Tetragonal CoNi3Ge2 from first principles

This crystal was built from PtNi3Ge2 (P4mm) by replacing Pt by Co.

Method
VASP relaxed the cell in r2SCAN, with PBE PAW potentials (Co, Ni, Ge_d), a 500 eV cutoff, Gaussian smearing of 0.1 eV. A copy was also relaxed with PBEsol (VASP) and the machine-learned potential PET-OMat-S.

Computing times, on virtual CPUs of a shared Intel Xeon server
Method | k-points | One run
r2SCAN (VASP) | 11×11×6 | not given
PBEsol (VASP) | 11×11×6 | not given
PET-OMat-S | n/a | under 1 s on 1 CPU
PBEsol+DMFT (w2dynamics) | 14×14×8 | 19 min on 8 CPUs
One run is the wall time to compute the 6-atom cell from scratch, at fixed geometry with those k-points, plus any analysis of its bands, orbitals and charges, which differs between methods. DMFT's k-points and times are for primitive cells, which can have fewer atoms, and one run covers its bands and all the iterations of its loop.

The properties listed below are for a state with no moment on Co or Ni. Optical values are for the mean permittivity over polarisations, from direct transitions, broadened by 0.1 eV or more, and lack excitons, local fields and phonons. They have a k-mesh of their own (22×22×12), which can leave them a few per cent off. Free electrons have Gaussian fillings of 0.2 eV here, and an assumed damping of 0.1 eV. In tests on known metals, the reflectance of orange or red light was typically 5 points off, but up to 30 in coloured ones such as copper and gold. In tests on known crystals, the index and extinction at 193 nm were typically 0.1 off, and at times 0.6. The density of states is a broadened average over interpolated bands, and can be 20% or more from the value at the Fermi level itself.

Structure
The crystal is tetragonal, P4mm (No. 99), with a = 3.451 Å, c = 6.014 Å. Its sites are Ni 1a (0, 0, 0.004), 2c (0, 1/2, 0.355); Ge 1a (0, 0, 0.623), 1b (1/2, 1/2, 0.087); Co 1b (1/2, 1/2, 0.708).

Properties
Property | r2SCAN | PBEsol | PET-OMat-S
Formation energy (eV/atom) | −0.157 | −0.271 | −0.210
Volume per atom (Å³) | 11.93 | 11.83 | 12.32
Reflectance at 589 nm (%) | 54.4 | 56.3 | n/a
Refractive index at 589 nm | 3.38 | 3.40 | n/a
Extinction coefficient at 193 nm | 2.11 | 2.04 | n/a
Bulk modulus (GPa) | n/a | n/a | 168
Density of states at E_F (states/eV per atom) | 0.63 | 0.66 | n/a

It has no band gap in r2SCAN, and the states at the Fermi level are mainly Ni d and Co d. Dynamical mean-field theory (PBEsol+DMFT in w2dynamics; U = 7.3 eV and J = 0.88 eV on Co d; U = 8.5 eV and J = 0.93 eV on Ni d) describes the paramagnet at 600 K. Such results depend on U and J. The paramagnet is a Fermi liquid. It has a mass enhancement of 1.5 and no large unscreened d moment.

Stability
At 0 K, PET-OMat-S finds no imaginary vibration in a supercell of 24 atoms.